Relaxed structures: Ni5InTe

One point defect at a time was put into Ni5InTe: In vacancy; Te vacancy; H interstitial. The perfect cell has 28 atoms. Its lattice was held, and the atoms relaxed.

Ni5InTe (P4/mmm), relaxed in PBEsol:
{"group": "P4/mmm", "cell": {"a": 3.692, "c": 7.062}, "sites": [["In", "1c", 0.5, 0.5, 0], ["Ni", "1a", 0, 0, 0], ["Ni", "4i", 0, 0.5, 0.2595], ["Te", "1b", 0, 0, 0.5]]}

A neutral In vacancy in Ni5InTe (P4/mmm), 28-atom cell, relaxed in r2SCAN:
{"group": "I4/mmm", "cell": {"a": 7.463, "c": 14.048}, "sites": [["In", "2a", 0, 0, 0], ["In", "4c", 0, 0.5, 0], ["Ni", "8h", 0.242, 0.242, 0.5], ["Ni", "16n", 0, 0.2351, 0.3767], ["Ni", "16n", 0, 0.2513, 0.129], ["Te", "8f", 0.25, 0.25, 0.25]]}

A neutral In vacancy in Ni5InTe (P4/mmm), 28-atom cell, relaxed in PBEsol:
{"group": "I4/mmm", "cell": {"a": 7.385, "c": 14.124}, "sites": [["In", "2a", 0, 0, 0], ["In", "4c", 0, 0.5, 0], ["Ni", "8h", 0.2406, 0.2406, 0.5], ["Ni", "16n", 0, 0.236, 0.376], ["Ni", "16n", 0, 0.2517, 0.1291], ["Te", "8f", 0.25, 0.25, 0.25]]}

A neutral Te vacancy in Ni5InTe (P4/mmm), 28-atom cell, relaxed in r2SCAN:
{"group": "I4/mmm", "cell": {"a": 7.463, "c": 14.048}, "sites": [["In", "8f", 0.25, 0.25, 0.25], ["Ni", "4d", 0, 0.5, 0.25], ["Ni", "4e", 0, 0, 0.245], ["Ni", "16n", 0, 0.239, 0.1152], ["Ni", "16n", 0, 0.2497, 0.38], ["Te", "2b", 0, 0, 0.5], ["Te", "4c", 0, 0.5, 0]]}

A neutral Te vacancy in Ni5InTe (P4/mmm), 28-atom cell, relaxed in PBEsol:
{"group": "I4/mmm", "cell": {"a": 7.385, "c": 14.124}, "sites": [["In", "8f", 0.25, 0.25, 0.25], ["Ni", "4d", 0, 0.5, 0.25], ["Ni", "4e", 0, 0, 0.2448], ["Ni", "16n", 0, 0.2393, 0.1145], ["Ni", "16n", 0, 0.2498, 0.3801], ["Te", "2b", 0, 0, 0.5], ["Te", "4c", 0, 0.5, 0]]}

A neutral H interstitial in Ni5InTe (P4/mmm), 28-atom cell, relaxed in r2SCAN:
{"group": "I4mm", "cell": {"a": 7.463, "c": 14.048}, "sites": [["H", "2a", 0, 0, 0.5978], ["In", "2a", 0, 0, 0.2437], ["In", "2a", 0, 0, 0.7586], ["In", "4b", 0, 0.5, 0.244], ["Ni", "8c", 0.2494, 0.2494, 0.2465], ["Ni", "8d", 0, 0.2399, 0.6176], ["Ni", "8d", 0, 0.2482, 0.3746], ["Ni", "8d", 0, 0.2524, 0.1153], ["Ni", "8d", 0, 0.2588, 0.8773], ["Te", "8c", 0.25, 0.25, 0.9954]]}

A neutral H interstitial in Ni5InTe (P4/mmm), 28-atom cell, relaxed in PBEsol:
{"group": "I4mm", "cell": {"a": 7.385, "c": 14.124}, "sites": [["H", "2a", 0, 0, 0.5949], ["In", "2a", 0, 0, 0.2445], ["In", "2a", 0, 0, 0.7564], ["In", "4b", 0, 0.5, 0.2448], ["Ni", "8c", 0.2495, 0.2495, 0.2466], ["Ni", "8d", 0, 0.2419, 0.6171], ["Ni", "8d", 0, 0.2485, 0.3753], ["Ni", "8d", 0, 0.252, 0.1157], ["Ni", "8d", 0, 0.2567, 0.8772], ["Te", "8c", 0.2496, 0.2496, 0.9955]]}
